Relaxed structures: NaAgPbSe2

In NaAgPbSe2, every Na atom was replaced by Li or K. Each began in the structure of NaAgPbSe2, and the atoms and the lattice relaxed within its symmetry.

NaAgPbSe2 (P2/c), relaxed in r2SCAN (VASP):
{"group": "P2/c", "cell": {"a": 7.301, "b": 4.923, "c": 7.805, "beta": 101.04}, "sites": [["Ag", "2a", 0, 0, 0], ["Na", "2e", 0, 0.4908, 0.75], ["Pb", "2f", 0.5, 0.1482, 0.25], ["Se", "4g", 0.2793, 0.2869, 0.5463]]}

LiAgPbSe2 (P2/c), relaxed in PBEsol (GPAW):
{"group": "P2/c", "cell": {"a": 7.074, "b": 4.652, "c": 7.381, "beta": 100.91}, "sites": [["Ag", "2a", 0, 0, 0], ["Li", "2e", 0, 0.4919, 0.75], ["Pb", "2f", 0.5, 0.1377, 0.25], ["Se", "4g", 0.2687, 0.3353, 0.5381]]}

LiAgPbSe2 (P2/c), relaxed in HSE06 (VASP):
{"group": "P2/c", "cell": {"a": 7.164, "b": 4.783, "c": 7.421, "beta": 101.46}, "sites": [["Ag", "2a", 0, 0, 0], ["Li", "2e", 0, 0.4952, 0.75], ["Pb", "2f", 0.5, 0.1462, 0.25], ["Se", "4g", 0.2676, 0.3265, 0.5393]]}

KAgPbSe2 (P2/c), relaxed in PBEsol (GPAW):
{"group": "P2/c", "cell": {"a": 7.267, "b": 5.398, "c": 8.165, "beta": 102.29}, "sites": [["Ag", "2a", 0, 0, 0], ["K", "2e", 0, 0.4863, 0.75], ["Pb", "2f", 0.5, 0.1409, 0.25], ["Se", "4g", 0.2931, 0.2337, 0.5464]]}
